Relaxed structures: In3Ga2AlP6

One point defect at a time was put into In3Ga2AlP6: P vacancy (site 5 of 6); Al-on-In antisite (site 3 of 3); Ga interstitial. The perfect cell has 36 atoms. Its lattice was held, and the atoms relaxed.

In3Ga2AlP6 (P3m1), relaxed in PBEsol (VASP):
{"group": "P3m1", "cell": {"a": 4.004, "c": 19.663}, "sites": [["Al", "1a", 0, 0, 0.003], ["Ga", "1b", "1/3", "2/3", 0.1604], ["Ga", "1b", "1/3", "2/3", 0.67], ["In", "1a", 0, 0, 0.5039], ["In", "1c", "2/3", "1/3", 0.3273], ["In", "1c", "2/3", "1/3", 0.8372], ["P", "1a", 0, 0, 0.1234], ["P", "1a", 0, 0, 0.6333], ["P", "1b", "1/3", "2/3", 0.2797], ["P", "1b", "1/3", "2/3", 0.7894], ["P", "1c", "2/3", "1/3", 0.4558], ["P", "1c", "2/3", "1/3", 0.9667]]}

A neutral P vacancy (site 5 of 6) in In3Ga2AlP6 (P3m1), 36-atom cell, spin-polarized, relaxed in PBEsol (VASP):
{"group": "P31m", "cell": {"a": 6.935, "c": 19.663}, "sites": [["Al", "3c", 0, 0.3334, 0.0001], ["Ga", "1a", 0, 0, 0.3365], ["Ga", "1a", 0, 0, 0.8417], ["Ga", "2b", "1/3", "2/3", 0.3229], ["Ga", "2b", "1/3", "2/3", 0.8407], ["In", "3c", 0, 0.3327, 0.4936], ["In", "3c", 0, 0.6669, 0.6723], ["In", "3c", 0, 0.7208, 0.1685], ["P", "1a", 0, 0, 0.7208], ["P", "2b", "1/3", "2/3", 0.2045], ["P", "2b", "1/3", "2/3", 0.7202], ["P", "3c", 0, 0.3348, 0.8784], ["P", "3c", 0, 0.3355, 0.3625], ["P", "3c", 0, 0.6664, 0.5423], ["P", "3c", 0, 0.6698, 0.0368]]}

A neutral Al-on-In antisite (site 3 of 3) in In3Ga2AlP6 (P3m1), 36-atom cell, relaxed in PBEsol (VASP):
{"group": "P31m", "cell": {"a": 6.935, "c": 19.663}, "sites": [["Al", "1a", 0, 0, 0.1636], ["Al", "3c", 0, 0.6691, 0.9991], ["Ga", "3c", 0, 0.3305, 0.3276], ["Ga", "3c", 0, 0.3336, 0.8407], ["In", "1a", 0, 0, 0.6726], ["In", "2b", "1/3", "2/3", 0.1631], ["In", "2b", "1/3", "2/3", 0.6728], ["In", "3c", 0, 0.6659, 0.495], ["P", "1a", 0, 0, 0.0409], ["P", "1a", 0, 0, 0.5433], ["P", "2b", "1/3", "2/3", 0.0337], ["P", "2b", "1/3", "2/3", 0.5438], ["P", "3c", 0, 0.3168, 0.2075], ["P", "3c", 0, 0.3335, 0.7209], ["P", "3c", 0, 0.6647, 0.3651], ["P", "3c", 0, 0.6679, 0.8783]]}

A neutral Ga interstitial in In3Ga2AlP6 (P3m1), 36-atom cell, spin-polarized, relaxed in PBEsol (VASP):
{"group": "P31m", "cell": {"a": 6.935, "c": 19.663}, "sites": [["Al", "3c", 0, 0.6665, 0.9962], ["Ga", "1a", 0, 0, 0.4128], ["Ga", "3c", 0, 0.3328, 0.8425], ["Ga", "3c", 0, 0.3354, 0.3246], ["In", "1a", 0, 0, 0.159], ["In", "1a", 0, 0, 0.6761], ["In", "2b", "1/3", "2/3", 0.1598], ["In", "2b", "1/3", "2/3", 0.6785], ["In", "3c", 0, 0.6528, 0.499], ["P", "1a", 0, 0, 0.0308], ["P", "1a", 0, 0, 0.5453], ["P", "2b", "1/3", "2/3", 0.0313], ["P", "2b", "1/3", "2/3", 0.5497], ["P", "3c", 0, 0.3321, 0.7233], ["P", "3c", 0, 0.3324, 0.2069], ["P", "3c", 0, 0.6621, 0.3654], ["P", "3c", 0, 0.6664, 0.8768]]}
